Relaxed structures: RbKCa2P2

In RbKCa2P2, every P atom was replaced by As or Sb. Each began in the structure of RbKCa2P2, and the atoms and the lattice relaxed within its symmetry.

RbKCa2As2 (P4mm), held on the lattice of RbKCa2P2, relaxed in r2SCAN (VASP):
{"group": "P4mm", "cell": {"a": 5.039, "c": 7.617}, "sites": [["As", "1a", 0, 0, 0.4308], ["As", "1b", 0.5, 0.5, 0.8187], ["Ca", "2c", 0, 0.5, 0.6233], ["K", "1b", 0.5, 0.5, 0.2497], ["Rb", "1a", 0, 0, 0.9956]]}

RbKCa2As2 (P4mm), held on the lattice of RbKCa2P2, relaxed in PBEsol (Quantum ESPRESSO):
{"group": "P4mm", "cell": {"a": 4.986, "c": 7.506}, "sites": [["As", "1a", 0, 0, 0.4294], ["As", "1b", 0.5, 0.5, 0.82], ["Ca", "2c", 0, 0.5, 0.6234], ["K", "1b", 0.5, 0.5, 0.2505], ["Rb", "1a", 0, 0, 0.9947]]}
